Relaxed structures: Bi2S3O12

In Bi2S3O12, one O atom in 24 (site 3 of 6) was replaced by P or Se. All runs used one cell of 34 atoms, in which the atoms and the lattice relaxed.

Bi2S3O12 (C2/c), relaxed in r2SCAN+rVV10 (our DFT code):
{"group": "C2/c", "cell": {"a": 17.309, "b": 6.779, "c": 8.234, "beta": 101.44}, "sites": [["Bi", "8f", 0.1498, 0.1016, 0.5482], ["O", "8f", 0.02, 0.1983, 0.4021], ["O", "8f", 0.0704, 0.0483, 0.7479], ["O", "8f", 0.1414, 0.4051, 0.6678], ["O", "8f", 0.1509, 0.2586, 0.0798], ["O", "8f", 0.1976, 0.3519, 0.3704], ["O", "8f", 0.2287, 0.0519, 0.827], ["S", "4e", 0, 0.0786, 0.25], ["S", "8f", 0.1881, 0.4121, 0.1924]]}

Bi2S3O12 (C2/c), relaxed in LDA (SIESTA):
{"group": "C2/c", "cell": {"a": 17.129, "b": 6.768, "c": 8.13, "beta": 101.76}, "sites": [["Bi", "8f", 0.1509, 0.0941, 0.04], ["O", "8f", 0.0177, 0.2035, 0.9072], ["O", "8f", 0.0729, 0.0456, 0.2559], ["O", "8f", 0.1396, 0.3999, 0.1703], ["O", "8f", 0.1484, 0.2622, 0.5733], ["O", "8f", 0.199, 0.3521, 0.8735], ["O", "8f", 0.2275, 0.0491, 0.329], ["S", "4e", 0, 0.0839, 0.75], ["S", "8f", 0.1872, 0.4159, 0.69]]}

P substituting for O (site 3 of 6) in Bi2S3O12 (C2/c), 1 in 24, spin-polarized, relaxed in HSE06 (our DFT code):
34
Lattice="0.068 6.9515 0.0951 -1.7571 0.0963 8.5174 8.8186 3.5622 -0.041" pbc="T T T"
Bi 2.582 7.985 0.577
O 2.727 5.451 0.77
O 8.141 9.29 1.079
O 5.248 8.07 1.154
P 1.303 3.134 1.6
O 4.324 3.811 1.583
S 2.974 4.415 1.75
O 0.847 7.356 2.064
S 8.42 10.155 2.236
O 7.221 4.157 2.278
S 5.059 7.778 2.601
O 3.585 7.707 2.788
O 5.687 6.466 2.886
O 2.993 4.913 3.162
O 5.648 8.799 3.448
O -0.21 5.814 3.505
Bi 5.443 4.366 3.687
Bi 1.74 6.334 4.883
O 1.577 1.844 5.082
O 7.273 4.695 5.167
O 4.35 5.976 5.417
O 1.491 4.178 5.568
O 3.628 3.014 5.671
S 2.159 2.907 5.887
O 0.009 6.476 6.338
S -1.295 0.319 6.402
O 6.459 9.899 6.634
S 4.176 6.288 6.857
O 2.726 6.613 6.992
O 4.976 7.484 7.215
O 2.017 2.63 7.345
O -1.138 1.18 7.584
O 4.555 5.171 7.703
Bi 4.572 2.646 7.897

P substituting for O (site 3 of 6) in Bi2S3O12 (C2/c), 1 in 24, spin-polarized, relaxed in PBEsol (our DFT code):
34
Lattice="0.0683 6.9309 0.0823 -1.6849 0.0838 8.1984 8.7494 3.5519 0.015" pbc="T T T"
Bi 2.598 7.885 0.496
O 2.751 5.346 0.699
O 8.272 9.085 0.932
O 5.154 8.017 1.133
P 1.327 3.023 1.615
O 4.367 3.701 1.552
S 2.993 4.3 1.692
O 7.079 3.859 2.078
O 0.859 7.253 2.062
S 8.382 9.938 2.153
S 5.006 7.644 2.592
O 5.658 6.322 2.772
O 3.51 7.559 2.781
O 3.031 4.821 3.127
O -0.216 5.602 3.381
O 5.593 8.643 3.485
Bi 5.385 4.233 3.737
Bi 1.81 6.385 4.589
O 1.613 1.928 4.837
O 7.389 4.861 4.872
O 4.346 5.979 5.229
O 1.503 4.26 5.45
O 3.679 3.095 5.486
S 2.19 2.974 5.686
S -1.234 0.489 6.09
O 0.042 6.551 6.12
O 6.273 3.193 6.168
S 4.167 6.373 6.674
O 2.706 6.731 6.757
O 4.997 7.579 6.964
O 2.071 2.633 7.157
O -1.125 1.34 7.305
O 4.515 5.278 7.581
Bi 4.565 2.753 7.776

P substituting for O (site 3 of 6) in Bi2S3O12 (C2/c), 1 in 24, spin-polarized, relaxed in r2SCAN (our DFT code):
34
Lattice="0.067 6.9375 0.0807 -1.6644 0.0815 8.2444 8.7644 3.5533 0.039" pbc="T T T"
Bi 2.569 7.91 0.522
O 2.81 5.35 0.71
O 8.221 9.112 1.014
O 5.2 7.995 1.135
P 1.324 3.066 1.628
O 4.361 3.678 1.581
S 3.016 4.318 1.711
O 0.881 7.215 2.058
O 7.143 3.944 2.159
S 8.388 9.972 2.211
S 5.036 7.649 2.587
O 5.663 6.32 2.783
O 3.55 7.585 2.779
O 3.044 4.844 3.129
O -0.237 5.652 3.418
O 5.636 8.64 3.464
Bi 5.422 4.265 3.748
Bi 1.795 6.387 4.647
O 1.61 1.933 4.89
O 7.391 4.839 4.976
O 4.408 5.98 5.273
O 3.675 3.076 5.524
O 1.531 4.262 5.478
S 2.196 2.972 5.73
S -1.232 0.459 6.153
O 0.058 6.561 6.168
O 6.325 3.138 6.259
S 4.208 6.369 6.703
O 2.757 6.743 6.771
O 5.034 7.57 7.003
O 2.062 2.645 7.19
O -1.131 1.296 7.368
O 4.531 5.28 7.61
Bi 4.594 2.706 7.81

P substituting for O (site 3 of 6) in Bi2S3O12 (C2/c), 1 in 24, spin-polarized, relaxed in r2SCAN+rVV10 (our DFT code):
34
Lattice="0.0715 6.9034 0.0699 -1.6335 0.0681 8.1213 8.6967 3.542 0.0522" pbc="T T T"
Bi 2.559 7.864 0.494
O 2.814 5.304 0.662
O 8.219 9.022 0.958
O 5.176 7.946 1.118
P 1.291 3.039 1.618
O 4.328 3.611 1.557
S 2.991 4.275 1.671
O 0.89 7.151 2.042
O 7.069 3.86 2.079
S 8.338 9.875 2.167
S 5.017 7.581 2.567
O 5.634 6.249 2.735
O 3.528 7.531 2.76
O 3.032 4.813 3.087
O -0.244 5.575 3.367
O 5.619 8.56 3.456
Bi 5.376 4.196 3.734
Bi 1.814 6.384 4.545
O 1.582 1.947 4.799
O 7.378 4.848 4.872
O 4.395 5.935 5.203
O 3.658 3.061 5.44
O 1.526 4.272 5.415
S 2.177 2.975 5.646
S -1.208 0.494 6.048
O 6.267 3.173 6.14
O 0.079 6.551 6.092
S 4.201 6.359 6.626
O 2.759 6.765 6.674
O 5.051 7.546 6.901
O 2.045 2.639 7.105
O -1.134 1.333 7.263
O 4.49 5.276 7.553
Bi 4.572 2.718 7.744

P substituting for O (site 3 of 6) in Bi2S3O12 (C2/c), 1 in 24, spin-polarized, relaxed in LDA (SIESTA):
34
Lattice="0.1063 6.8713 0.0446 -1.63 0.0295 8.0032 8.6107 3.5712 0.0221" pbc="T T T"
Bi 2.595 7.816 0.417
O 2.788 5.283 0.569
O 8.298 8.985 0.816
O 5.121 7.921 1.046
O 4.323 3.573 1.492
P 1.254 3.008 1.597
S 2.953 4.238 1.59
O 6.947 3.788 1.93
S -0.296 6.246 2.04
O 0.921 7.16 2.058
S 4.998 7.532 2.517
O 5.621 6.195 2.653
O 3.483 7.503 2.722
O 3.021 4.784 3.034
O -0.21 5.478 3.304
O 5.619 8.514 3.422
Bi 5.296 4.106 3.712
Bi 1.864 6.414 4.394
O 1.516 1.965 4.673
O 7.349 4.859 4.709
O 4.305 5.901 5.074
O 3.646 3.04 5.329
O 1.492 4.296 5.346
S 2.14 2.987 5.538
S -1.2 0.492 5.952
O 6.159 3.194 5.963
O 0.129 6.502 6.043
S 4.168 6.352 6.528
O 2.715 6.786 6.592
O 5.065 7.516 6.768
O 2.037 2.63 7.02
O -1.189 1.355 7.175
O 4.45 5.248 7.466
Bi 4.488 2.783 7.675
